Relaxed structures: TaNbWC3

One point defect at a time was put into TaNbWC3: Ta-on-Nb antisite; W-on-Ta antisite. The perfect cell has 30 atoms. Its lattice was held, and the atoms relaxed.

TaNbWC3 (I4mm), relaxed in LDA (GPAW):
{"group": "I4mm", "cell": {"a": 3.097, "c": 13.113}, "sites": [["C", "2a", 0, 0, 0.1653], ["C", "2a", 0, 0, 0.5018], ["C", "2a", 0, 0, 0.8331], ["Nb", "2a", 0, 0, 0.3314], ["Ta", "2a", 0, 0, 0.999], ["W", "2a", 0, 0, 0.6695]]}

A neutral Ta-on-Nb antisite in TaNbWC3 (I4mm), 30-atom cell, relaxed in LDA (GPAW):
{"group": "I4", "cell": {"a": 6.925, "c": 13.113}, "sites": [["C", "2a", 0, 0, 0.1002], ["C", "2a", 0, 0, 0.4337], ["C", "2a", 0, 0, 0.7664], ["C", "8c", 0.1002, 0.7019, 0.933], ["C", "8c", 0.1003, 0.7003, 0.6019], ["C", "8c", 0.1066, 0.7061, 0.2652], ["Nb", "8c", 0.0969, 0.6996, 0.4313], ["Ta", "2a", 0, 0, 0.6033], ["Ta", "2a", 0, 0, 0.9294], ["Ta", "8c", 0.0993, 0.699, 0.099], ["W", "2a", 0, 0, 0.268], ["W", "8c", 0.0919, 0.6868, 0.7693]]}

A neutral W-on-Ta antisite in TaNbWC3 (I4mm), 30-atom cell, relaxed in LDA (GPAW):
{"group": "I4", "cell": {"a": 6.925, "c": 13.113}, "sites": [["C", "2a", 0, 0, 0.1627], ["C", "2a", 0, 0, 0.5026], ["C", "2a", 0, 0, 0.8322], ["C", "8c", 0.0973, 0.6971, 0.6658], ["C", "8c", 0.0997, 0.6999, 0.3333], ["C", "8c", 0.1002, 0.7019, 0.0018], ["Nb", "2a", 0, 0, "1/3"], ["Nb", "8c", 0.0999, 0.7005, 0.8317], ["Ta", "8c", 0.1021, 0.699, 0.4996], ["W", "2a", 0, 0, 0.6694], ["W", "2a", 0, 0, 0.9934], ["W", "8c", 0.1041, 0.7056, 0.1694]]}
